Crystal record: TaZrCrMo3 (R3m)

TaZrCrMo3 was modelled from HfZrCr4 (F-43m) by replacing 75% of the Cr by Mo in an ordered pattern, then replacing Hf by Ta.

Our DFT code relaxed the cell in r2SCAN, with our DFT code's soft PAW datasets, plane waves to 500 eV, Gaussian smearing of 0.1 eV. A copy was also relaxed with the hybrid HSE06 (our DFT code), PBEsol (our DFT code) and the machine-learned potential PET-OMat-S.

Computing times, on virtual CPUs of a shared AMD EPYC server
Method | k-points | One run
r2SCAN (our DFT code) | 9×9×9 | 84 s on 1 CPU
r2SCAN (VASP) | 9×9×9 | not given
PBEsol (our DFT code) | 9×9×9 | 58 s on 1 CPU
r2SCAN+rVV10 (our DFT code) | 9×9×9 | 52 s on 1 CPU
MS-PBEl (VASP) | 9×9×9 | not given
HISS (our DFT code) | 7×7×7 | 71 s on 4 CPUs
HSE06 (our DFT code) | 7×7×7 | 77 s on 4 CPUs
PET-OMat-S | n/a | under 1 s on 1 CPU
One run is the wall time to compute the 6-atom cell from scratch, at fixed geometry with those k-points, plus any analysis of its bands, orbitals and charges, which differs between methods.

The properties listed below are for a state with no moment on Cr. HSE06 tends to make a metal's bands too wide and its moments too large, so a GGA is often nearer to measurement. The density of states is a broadened average over interpolated bands, and can be 20% or more from the value at the Fermi level itself. A review of the runs doubts the density of states from r2SCAN (our DFT code), r2SCAN+rVV10 (our DFT code), MS-PBEl (VASP), HISS (our DFT code) and HSE06 (our DFT code), as the average over energy may be far from the value at the Fermi level itself, and can even change the other way.

The crystal is trigonal, R3m (No. 160, hexagonal axes), with a = 5.266 Å, c = 12.574 Å. Its sites are Cr 3a (0, 0, 0.3749); Mo 9b (0.1663, 0.3326, 0.2083); Zr 3a (0, 0, 0.7493); Ta 3a (0, 0, 0.0008).

Property | Method and value
Formation energy (eV/atom) | r2SCAN gives 0.007, HSE06 gives 0.131, PBEsol gives −0.035, PET-OMat-S gives −0.047
Volume per atom (Å³) | r2SCAN gives 16.77, HSE06 gives 16.59, PBEsol gives 16.43, PET-OMat-S gives 16.95
Bulk modulus (GPa) | HSE06 gives 231, PBEsol gives 225, PET-OMat-S gives 206
Density of states at E_F (states/eV per atom) | r2SCAN gives 0.58, HSE06 gives 0.42, PBEsol gives 0.68
Shear modulus (GPa) | HSE06 gives 76, PBEsol gives 65, PET-OMat-S gives 57
Debye temperature from elasticity (K) | HSE06 gives 358, PBEsol gives 331, PET-OMat-S gives 312

It has no band gap in r2SCAN, and the states at the Fermi level are mainly Mo d and Cr d. It has none in HISS or HSE06 either.

At 0 K, r2SCAN finds no imaginary vibration at the zone centre.